CsNaK2Cl4 (Amm2)

This crystal was built from CsAgCl2 (Cmcm) by replacing Ag by Na, then replacing Na by K, then replacing 50% of the Cs by Na in an ordered pattern.

r2SCAN: meta-GGA DFT (VASP), gave the structure
HSE06@PBE: hybrid DFT (GPAW), at the r2SCAN geometry
PBEsol: plane-wave DFT (VASP), relaxed for itself
PET-MAD-S 1.6: machine-learned potential, relaxed for itself

Computing times, on virtual CPUs of a shared server
Method | k-points | One run
r2SCAN (VASP) | 5×4×5 | not given
r2SCAN (GPAW) | 5×4×5 | 12 min on 8 CPUs
PBEsol (VASP) | 5×4×5 | not given
rSCAN (Quantum ESPRESSO) | 5×4×5 | not given
HSE06@PBE (GPAW) | 3×2×3 | 3.8 min on 2 CPUs
PET-MAD-S 1.6 | n/a | under 1 s on 1 CPU
One run is the wall time to compute the 8-atom cell from scratch, at fixed geometry with those k-points, plus any analysis of its bands, orbitals and charges, which differs between methods.

A machine-learned potential finds that this structure, once disturbed, distorts and gains at least 98 meV per atom.

data_CsNaK2Cl4
_symmetry_space_group_name_H-M 'Amm2'
_symmetry_Int_Tables_number 38
_cell_length_a 6.071
_cell_length_b 4.112
_cell_length_c 20.876
_cell_angle_alpha 90
_cell_angle_beta 90
_cell_angle_gamma 90
loop_
_atom_site_label
_atom_site_fract_x
_atom_site_fract_y
_atom_site_fract_z
Cl1 0.5 0 0.8141
Cl2 0 0 0.1964
Cl3 0.5 0 0.046
Cl4 0 0 0.9389
K1 0.5 0 0.2
K2 0 0 0.8025
Na1 0.5 0 0.4394
Cs1 0 0 0.5626

K has 5 Cl at 2.85 to 3.22 Å.

At 0 K, PET-MAD-S 1.6 finds it unstable, with imaginary vibration at the zone centre (down to 94i cm⁻¹).

Property | r2SCAN | HSE06@PBE | PBEsol | PET-MAD-S 1.6
Band gap (eV) | 4.49 | 5.13 | 3.87 | n/a
Formation energy (eV/atom) | −2.036 | n/a | −1.815 | −2.066
Volume per atom (Å³) | 32.57 | n/a | 31.68 | 32.88
Harmonic-mean electron mass (m_e) | 0.478 | n/a | 0.451 | n/a

In r2SCAN the gap is nearly direct; the valence edge is mainly Cl p; the conduction edge is mainly Cl s and Na s.